Magnetic moments of HfNb2Fe3Ga6 (Immm)

The starting structure is that of HfFeSi2 (Immm), with Si replaced by Ga, and the Hf on one of its sites replaced by Nb.

Method
VASP relaxed the atoms and the lattice in PBE, with PBE PAW potentials (Fe_pv, Ga_d, Nb_pv, Hf_pv), a 520 eV cutoff, Gaussian smearing of 0.1 eV and 5×5×5 k-points along the computed cell's own vectors. The spins are collinear and spin–orbit coupling is left out, so no moment has an orbital part. An atom's moment is the part within a sphere round it, so the atoms' moments needn't add up to the cell's. In a test, such moments on V to Ni lay typically 0.2 to 0.4 μB from measured ordered moments. In a test, a search of spin orders like the one below ended with antiparallel spins for three in four known antiferromagnets, and with parallel ones for seven in eight ferromagnets.

Computing times, on virtual CPUs of a shared server
Method | k-points | Work | Runs | Total CPU time
PBE (VASP) | 5×5×5 | 1 cell of 24 atoms, relaxed | 4 | 9 h
A total includes any relaxation, mostly from another method's geometry, and further runs for band edges, spin states, other properties or references, whose cells and meshes can differ.

The PBE formation energy is against the pure elements, each relaxed by the same method, and has no fitted corrections. In a test on known compounds, such values lay typically 0.05 eV per atom from measured enthalpies, and over 0.18 in one case of ten. It doesn't show whether the crystal is stable against other compounds.

Results
Net spin moment of the 24-atom cell: PBE gives 9.51 μB
Formation energy: PBE gives −0.316 eV/atom
Volume: PBE gives 15.10 Å³ per atom

In PBE the state given has parallel spins, and no gap or one of under 0.1 eV. Its spins started with sizes of 3 μB on Fe. The crystal was first relaxed from a start with parallel spins, and two other patterns of signs were then tried at that geometry. The first state is the one given. The nearest other had antiparallel spins that don't cancel, with a net moment of 3.92 μB for this cell, and lay 32 meV per atom of Fe above it. An order that wasn't tried may lie lower. The relaxation kept the symmetry of the atoms and their starting spins. Any distortions of under 0.02 Å were then averaged out.

Structure
The crystal is orthorhombic (Immm). Its 24-atom cell in JSON:
{"lattice_angstrom": [[-5.1342, 0.0, 0.0], [0.0, 8.2706, 0.0], [2.5671, -4.1353, -8.535]], "species": ["Fe", "Fe", "Fe", "Fe", "Fe", "Fe", "Ga", "Ga", "Ga", "Ga", "Ga", "Ga", "Ga", "Ga", "Ga", "Ga", "Ga", "Ga", "Nb", "Nb", "Nb", "Nb", "Hf", "Hf"], "fractional": [[0.0, 0.254, 0.0], [0.0, 0.0, 0.5], [0.5, 0.5, 0.5], [0.0, 0.5, 0.5], [0.0, 0.746, 0.0], [0.5, 0.0, 0.5], [0.8659, 0.699, 0.7319], [0.1341, 0.301, 0.2681], [0.1341, 0.9671, 0.2681], [0.8659, 0.0329, 0.7319], [0.3107, 0.8107, 0.6213], [0.6893, 0.1893, 0.3787], [0.2587, 0.0, 0.0], [0.7413, 0.0, 0.0], [0.7419, 0.5, 0.0], [0.2882, 0.2882, 0.5765], [0.2581, 0.5, 0.0], [0.7118, 0.7118, 0.4235], [0.4072, 0.1775, 0.8143], [0.5928, 0.8225, 0.1857], [0.5928, 0.3632, 0.1857], [0.4072, 0.6368, 0.8143], [0.8545, 0.3545, 0.709], [0.1455, 0.6455, 0.291]]}

Spin moments in μB, in the same order of atoms:
PBE: 1.31 1.72 1.72 1.72 1.31 1.72 −0.03 −0.03 −0.03 −0.03 −0.04 −0.04 −0.03 −0.03 −0.02 −0.05 −0.02 −0.05 0.17 0.17 0.17 0.17 −0.10 −0.10